Relaxed structures: WMo2C3

In WMo2C3, one W atom in 4 was replaced by V, Cr or Hf. All runs used one cell of 24 atoms, in which the atoms and the lattice relaxed.

V substituting for W in WMo2C3 (P-6m2), 1 in 4, relaxed in LDA:
{"group": "P-6m2", "cell": {"a": 5.74, "c": 8.36}, "sites": [["C", "1f", "2/3", "1/3", 0.5], ["C", "2i", "2/3", "1/3", 0.1664], ["C", "3k", 0.1665, 0.333, 0.5], ["C", "6n", 0.1651, 0.3302, 0.1659], ["Mo", "2g", 0, 0, 0.3312], ["Mo", "6n", 0.0006, 0.5003, 0.3333], ["V", "1a", 0, 0, 0], ["W", "3j", 0.0003, 0.5002, 0]]}

Cr substituting for W in WMo2C3 (P-6m2), 1 in 4, relaxed in LDA:
{"group": "P-6m2", "cell": {"a": 5.728, "c": 8.346}, "sites": [["C", "1f", "2/3", "1/3", 0.5], ["C", "2i", "2/3", "1/3", 0.1665], ["C", "3k", 0.1659, 0.3319, 0.5], ["C", "6n", 0.1642, 0.3283, 0.1635], ["Cr", "1a", 0, 0, 0], ["Mo", "2g", 0, 0, 0.3309], ["Mo", "6n", 0.5001, 0.0003, 0.333], ["W", "3j", 0.001, 0.5005, 0]]}

Hf substituting for W in WMo2C3 (P-6m2), 1 in 4, relaxed in LDA:
{"group": "P-6m2", "cell": {"a": 5.794, "c": 8.425}, "sites": [["C", "1f", "2/3", "1/3", 0.5], ["C", "2i", "2/3", "1/3", 0.1647], ["C", "3k", 0.168, 0.336, 0.5], ["C", "6n", 0.1703, 0.3406, 0.1738], ["Hf", "1a", 0, 0, 0], ["Mo", "2g", 0, 0, 0.3346], ["Mo", "6n", 0.0013, 0.5007, 0.3343], ["W", "3j", 0.5002, 0.0004, 0]]}
